Crystal record: NaAuS2 (I41/amd)

This crystal was built from NaBiS2 (Fdd2) by replacing Bi by Au.

We optimised the atoms and lattice with plane-wave PBEsol in VASP, keeping the symmetry. For comparison we relaxed it with the machine-learned potential PET-MAD-S 1.6.

Computing times, on virtual CPUs of a shared server
Method | k-points | One run
PBEsol (VASP) | 8×8×8 | 3.6 min on 2 CPUs
PET-MAD-S 1.6 | n/a | under 1 s on 1 CPU
One run is the wall time to compute the 8-atom cell from scratch, at fixed geometry with those k-points, plus any analysis of its bands, orbitals and charges, which differs between methods.

A machine-learned potential finds that this structure, once disturbed, distorts and gains at least 159 meV per atom. The density of states is a broadened average over interpolated bands, and can be 20% or more from the value at the Fermi level itself. The formation energy's elemental references include the S8 molecule.

The crystal is tetragonal (I41/amd). Its primitive cell in fractional coordinates:
a, b, c = 6.554, 5.348, 6.554 Å; α, β, γ = 65.92°, 48.16°, 65.92°
Na 0.5018 0.5018 0.9982
Na 0.2518 0.2518 0.7482
S 0.9715 0.532 0.468
S 0.532 0.9715 0.0285
S 0.2215 0.782 0.718
S 0.782 0.2215 0.2785
Au 0.7517 0.7517 0.2483
Au 0.0017 0.0017 0.4983

At 0 K, PET-MAD-S 1.6 finds it unstable, with imaginary vibration in a supercell of 64 atoms (down to 279i cm⁻¹).

Property | Method and value
Formation energy (eV/atom) | PBEsol gives −0.400, PET-MAD-S 1.6 gives −0.467
Volume per atom (Å³) | PBEsol gives 19.14, PET-MAD-S 1.6 gives 19.67
Bulk modulus (GPa) | PET-MAD-S 1.6 gives 48
Density of states at E_F (states/eV per atom) | PBEsol gives 0.27

It has no band gap in PBEsol, and the states at the Fermi level are mainly S p and Au d.